Relaxed structures: NaPd3O4

In NaPd3O4, one Na atom in 4 was replaced by Cd, Hf or Pb. All runs used one cell of 32 atoms, in which the atoms and the lattice relaxed.

NaPd3O4 (Pm-3n), relaxed in PBE (VASP):
{"group": "Pm-3n", "cell": {"a": 5.728}, "sites": [["Na", "2a", 0, 0, 0], ["O", "8e", 0.25, 0.25, 0.25], ["Pd", "6c", 0, 0.5, 0.25]]}

Cd substituting for Na in NaPd3O4 (Pm-3n), 1 in 4, relaxed in PBE (VASP):
{"group": "Fm-3", "cell": {"a": 11.508}, "sites": [["Cd", "4b", 0, 0, 0.5], ["Na", "4a", 0, 0, 0], ["Na", "8c", 0.25, 0.25, 0.25], ["O", "32f", 0.1226, 0.1226, 0.3774], ["O", "32f", 0.1259, 0.1259, 0.1259], ["Pd", "48h", 0, 0.2488, 0.1257]]}

Cd substituting for Na in NaPd3O4 (Pm-3n), 1 in 4, relaxed in r2SCAN (VASP):
{"group": "Fm-3", "cell": {"a": 11.394}, "sites": [["Cd", "4b", 0, 0, 0.5], ["Na", "4a", 0, 0, 0], ["Na", "8c", 0.25, 0.25, 0.25], ["O", "32f", 0.1229, 0.1229, 0.3771], ["O", "32f", 0.1256, 0.1256, 0.1256], ["Pd", "48h", 0, 0.2488, 0.1257]]}

Hf substituting for Na in NaPd3O4 (Pm-3n), 1 in 4, relaxed in PBE (VASP):
{"group": "Fm-3", "cell": {"a": 11.532}, "sites": [["Hf", "4b", 0, 0, 0.5], ["Na", "4a", 0, 0, 0], ["Na", "8c", 0.25, 0.25, 0.25], ["O", "32f", 0.1133, 0.1133, 0.3867], ["O", "32f", 0.1281, 0.1281, 0.1281], ["Pd", "48h", 0, 0.2487, 0.1234]]}

Hf substituting for Na in NaPd3O4 (Pm-3n), 1 in 4, relaxed in r2SCAN (VASP):
{"group": "Fm-3", "cell": {"a": 11.424}, "sites": [["Hf", "4b", 0, 0, 0.5], ["Na", "4a", 0, 0, 0], ["Na", "8c", 0.25, 0.25, 0.25], ["O", "32f", 0.1135, 0.1135, 0.3865], ["O", "32f", 0.1278, 0.1278, 0.1278], ["Pd", "48h", 0, 0.2488, 0.1238]]}

Pb substituting for Na in NaPd3O4 (Pm-3n), 1 in 4, relaxed in PBE (VASP) (doubtful):
{"group": "Fm-3", "cell": {"a": 11.58}, "sites": [["Na", "4a", 0, 0, 0], ["Na", "8c", 0.25, 0.25, 0.25], ["O", "32f", 0.1227, 0.1227, 0.3773], ["O", "32f", 0.1257, 0.1257, 0.1257], ["Pb", "4b", 0, 0, 0.5], ["Pd", "48h", 0, 0.2481, 0.1262]]}

Pb substituting for Na in NaPd3O4 (Pm-3n), 1 in 4, relaxed in r2SCAN (VASP):
{"group": "Fm-3", "cell": {"a": 11.465}, "sites": [["Na", "4a", 0, 0, 0], ["Na", "8c", 0.25, 0.25, 0.25], ["O", "32f", 0.1233, 0.1233, 0.3767], ["O", "32f", 0.1254, 0.1254, 0.1254], ["Pb", "4b", 0, 0, 0.5], ["Pd", "48h", 0, 0.2479, 0.1264]]}
